Crystal record: Cs2PbZn2Se3S (Cm)

This crystal was built from Cs2SrZn2Se4 (C2/m) by replacing 25% of the Se by S in an ordered pattern, then replacing Sr by Pb.

Structure relaxed by HSE06 in our DFT code. Relaxed separately: r2SCAN (our DFT code), the machine-learned potential PET-OMat-S and r2SCAN+rVV10 (our DFT code).

Computing times, on virtual CPUs of a shared AMD EPYC server
Method | k-points | One run
HSE06 (our DFT code) | 4×2×4 | 79 s on 2 CPUs
r2SCAN (our DFT code) | 6×3×6 | 1.8 min on 1 CPU
r2SCAN+rVV10 (our DFT code) | 6×3×6 | 61 s on 1 CPU
OFR2 (VASP) | 6×3×6 | not given
DD-r2SCANH (our DFT code) | 3×2×3 | 1.8 min on 1 CPU
PET-OMat-S | n/a | under 1 s on 1 CPU
One run is the wall time to compute the 9-atom cell from scratch, at fixed geometry with those k-points, plus any analysis of its bands, orbitals and charges, which differs between methods. One run of DD-r2SCANH (our DFT code) leaves out the run for its permittivity. Semilocal runs correct the energies, forces and stresses of HSE06 (our DFT code) for a coarse k-mesh, and a single run's time leaves them out.

Spin-orbit coupling is left out of the properties listed below, though the crystal holds Pb. The formation energy's elemental references include the S8 molecule. The HSE06 k-mesh is coarse, which can put its gap about 0.05 eV off.

The crystal is monoclinic (Cm). Its primitive cell in extended XYZ format, in Å:
9
Lattice="0 4.2321 0 -2.872 0 7.9669 8.1774 -2.116 -0.0271" pbc="T T T"
Zn 5.249 0 0.235
Zn 0.032 2.116 7.772
S 2.988 0 1.091
Se 2.415 2.116 6.747
Se 7.017 0 1.875
Se -1.727 2.116 6.121
Pb 8.171 2.116 -0.016
Cs 0.571 0 4.289
Cs 4.683 2.116 3.616

At 0 K, HSE06 finds no imaginary vibration at the zone centre.

Property | Method and value
Band gap (eV) | HSE06 gives 2.14, r2SCAN gives 1.75, r2SCAN+rVV10 gives 1.72
Formation energy (eV/atom) | HSE06 gives −0.979, r2SCAN gives −1.041, PET-OMat-S gives −0.876, r2SCAN+rVV10 gives −1.056
Volume per atom (Å³) | HSE06 gives 30.60, r2SCAN gives 30.24, PET-OMat-S gives 31.22, r2SCAN+rVV10 gives 29.34
Bulk modulus (GPa) | PET-OMat-S gives 22
Harmonic-mean electron mass (m_e) | r2SCAN gives 0.490, r2SCAN+rVV10 gives 0.474
Harmonic-mean hole mass (m_e) | r2SCAN gives 1.04, r2SCAN+rVV10 gives 0.99

In HSE06 the gap is indirect.